Relaxed structures: Ga2AlAs3

In Ga2AlAs3, one Ga atom in 8 (site 4 of 4) was replaced by Zn, Cd or Sn. All runs used one cell of 24 atoms, in which the atoms and the lattice relaxed.

Zn substituting for Ga (site 4 of 4) in Ga2AlAs3 (P1), 1 in 8, relaxed in PBE (GPAW):
24
Lattice="-2.3524 -4.0726 6.65 2.3378 -4.0334 -6.6312 10.5995 2.0455 -0.0012" pbc="T T T"
As 2.364 -4.051 -4.135
As 9.391 -4.027 -4.139
As 5.891 -2.013 -4.149
Al 4.713 -4.011 -3.299
Ga 11.74 -4.021 -3.295
Al 8.213 -1.998 -3.316
As 1.202 -6.089 -0.807
As 4.699 -4.077 -0.821
As 1.183 -2.028 -0.819
As 8.253 -2.009 -0.83
As 4.7 0.031 -0.832
Zn 3.502 -6.06 0.033
Ga 10.569 -6.036 0.01
Ga -0.006 -4.069 0.007
Ga 7.035 -4.022 0.003
Ga 3.546 -2.016 -0.006
Ga 7.034 0.012 -0.007
As 0.019 -4.061 2.509
As 7.055 -4.051 2.506
As 3.531 -2.03 2.504
Al 2.366 -4.072 3.335
Ga 9.415 -4.044 3.329
Al 5.88 -2.021 3.319
As 5.883 -2.036 5.806

Cd substituting for Ga (site 4 of 4) in Ga2AlAs3 (P1), 1 in 8, relaxed in PBE (GPAW):
24
Lattice="-2.3647 -4.0903 6.6829 2.3485 -4.0629 -6.6718 10.6673 2.0593 0.0062" pbc="T T T"
As 2.37 -4.076 -4.165
As 5.944 -2.023 -4.042
Al 4.733 -4.048 -3.325
Ga 1.181 -2.033 -3.339
Al 8.298 -2.009 -3.309
As 1.072 -6.133 -0.87
As 4.8 -4.01 -0.853
As 4.78 -0.06 -0.871
As 1.188 -2.037 -0.829
As 8.335 -2.006 -0.818
Cd 3.502 -6.093 0.032
Ga 10.604 -6.096 0.008
Ga -0.002 -4.078 0.013
Ga 7.123 -4.031 0.009
Ga 3.552 -2.031 0.004
Ga 7.089 0.001 -0.008
As 0.017 -4.081 2.52
As 7.109 -4.064 2.523
As 3.557 -2.035 2.519
As 7.085 0.009 2.492
Al 2.374 -4.079 3.341
Al 5.921 -2.03 3.337
Ga 9.446 0.015 3.328
As 5.902 -2.049 5.835

Sn substituting for Ga (site 4 of 4) in Ga2AlAs3 (P1), 1 in 8, relaxed in PBE (GPAW):
24
Lattice="-2.3832 -4.1365 6.7182 2.3741 -4.12 -6.7113 10.6657 2.0759 -0.0277" pbc="T T T"
As 2.366 -4.123 -4.189
As 5.933 -2.06 -4.064
Al 4.723 -4.141 -3.384
Al 8.341 -2.053 -3.35
As 1.047 -6.2 -0.874
As 4.813 -3.997 -0.9
As 8.314 -2.048 -0.859
As 4.798 -0.106 -0.9
As 1.17 -2.062 -0.847
Sn 3.566 -6.173 -0.021
Ga -0.008 -4.098 0.017
Ga 7.167 -4.109 -0.003
Ga 3.512 -2.054 0.011
Ga 7.148 0.004 -0.017
Ga 10.634 2.043 -0.019
As -0.007 -4.138 2.528
As 7.084 -4.122 2.514
As 3.549 -2.067 2.532
As 7.076 0 2.498
Al 2.345 -4.11 3.333
Ga 9.467 -4.121 3.333
Al 5.924 -2.062 3.341
Ga 9.464 0.004 3.297
As 5.897 -2.068 5.837
